Relaxed structures: NbWMoSe6

In NbWMoSe6, every Se atom was replaced by S or Te. Each began in the structure of NbWMoSe6, and the atoms and the lattice relaxed within its symmetry.

NbWMoSe6 (Cm), relaxed in r2SCAN+rVV10:
{"group": "Cm", "cell": {"a": 12.968, "b": 3.367, "c": 10.097, "beta": 120.98}, "sites": [["Mo", "2a", 0.4432, 0, 0.8867], ["Nb", "2a", 0.1086, 0, 0.2184], ["Se", "2a", 0.0034, 0, 0.7509], ["Se", "2a", 0.111, 0, 0.4773], ["Se", "2a", 0.1691, 0.5, 0.078], ["Se", "2a", 0.2752, 0.5, 0.8065], ["Se", "2a", 0.3382, 0, 0.421], ["Se", "2a", 0.4364, 0, 0.1344], ["W", "2a", 0.2803, 0.5, 0.5606]]}

NbWMoS6 (Cm), relaxed in r2SCAN+rVV10:
{"group": "Cm", "cell": {"a": 12.299, "b": 3.24, "c": 9.639, "beta": 120.3}, "sites": [["Mo", "2a", 0.443, 0, 0.8866], ["Nb", "2a", 0.1088, 0, 0.2186], ["S", "2a", 0.0014, 0, 0.7503], ["S", "2a", 0.113, 0, 0.4784], ["S", "2a", 0.1666, 0.5, 0.0769], ["S", "2a", 0.2767, 0.5, 0.8063], ["S", "2a", 0.3371, 0, 0.4218], ["S", "2a", 0.4384, 0, 0.1341], ["W", "2a", 0.2802, 0.5, 0.5605]]}

NbWMoS6 (Cm), relaxed in rVV10:
{"group": "Cm", "cell": {"a": 12.301, "b": 3.281, "c": 9.71, "beta": 119.82}, "sites": [["Mo", "2a", 0.4431, 0, 0.8867], ["Nb", "2a", 0.1088, 0, 0.2186], ["S", "2a", 0.003, 0, 0.7499], ["S", "2a", 0.1113, 0, 0.4786], ["S", "2a", 0.1682, 0.5, 0.0769], ["S", "2a", 0.2752, 0.5, 0.8068], ["S", "2a", 0.3385, 0, 0.421], ["S", "2a", 0.4372, 0, 0.1349], ["W", "2a", 0.2801, 0.5, 0.5603]]}

NbWMoTe6 (Cm), relaxed in r2SCAN+rVV10:
{"group": "Cm", "cell": {"a": 13.897, "b": 3.613, "c": 10.83, "beta": 120.98}, "sites": [["Mo", "2a", 0.4438, 0, 0.8881], ["Nb", "2a", 0.1084, 0, 0.2184], ["Te", "2a", 0.0043, 0, 0.7515], ["Te", "2a", 0.1097, 0, 0.4765], ["Te", "2a", 0.1709, 0.5, 0.0783], ["Te", "2a", 0.275, 0.5, 0.8067], ["Te", "2a", 0.3386, 0, 0.4197], ["Te", "2a", 0.4347, 0, 0.135], ["W", "2a", 0.2799, 0.5, 0.5595]]}

NbWMoTe6 (Cm), relaxed in rVV10:
{"group": "Cm", "cell": {"a": 13.995, "b": 3.669, "c": 10.954, "beta": 120.66}, "sites": [["Mo", "2a", 0.4439, 0, 0.8883], ["Nb", "2a", 0.1084, 0, 0.2184], ["Te", "2a", 0.0054, 0, 0.7511], ["Te", "2a", 0.1083, 0, 0.4765], ["Te", "2a", 0.1721, 0.5, 0.0783], ["Te", "2a", 0.2739, 0.5, 0.807], ["Te", "2a", 0.3396, 0, 0.4189], ["Te", "2a", 0.434, 0, 0.1358], ["W", "2a", 0.2798, 0.5, 0.5593]]}

NbWMoS6 (Cm), held on the lattice of NbWMoSe6, relaxed in r2SCAN+rVV10:
{"group": "Cm", "cell": {"a": 12.965, "b": 3.367, "c": 10.097, "beta": 120.97}, "sites": [["Mo", "2a", 0.4429, 0, 0.8862], ["Nb", "2a", 0.1091, 0, 0.2186], ["S", "2a", 0.1216, 0, 0.4771], ["S", "2a", 0.1579, 0.5, 0.0787], ["S", "2a", 0.2844, 0.5, 0.803], ["S", "2a", 0.3298, 0, 0.426], ["S", "2a", 0.4464, 0, 0.1307], ["S", "2a", 0.4928, 0.5, 0.7522], ["W", "2a", 0.2805, 0.5, 0.5612]]}

NbWMoS6 (Cm), held on the lattice of NbWMoSe6, relaxed in rVV10:
{"group": "Cm", "cell": {"a": 13.025, "b": 3.416, "c": 10.203, "beta": 120.62}, "sites": [["Mo", "2a", 0.443, 0, 0.8864], ["Nb", "2a", 0.109, 0, 0.2185], ["S", "2a", 0.1204, 0, 0.4769], ["S", "2a", 0.1591, 0.5, 0.0789], ["S", "2a", 0.2834, 0.5, 0.8032], ["S", "2a", 0.3306, 0, 0.4255], ["S", "2a", 0.4457, 0, 0.1312], ["S", "2a", 0.4938, 0.5, 0.752], ["W", "2a", 0.2803, 0.5, 0.561]]}
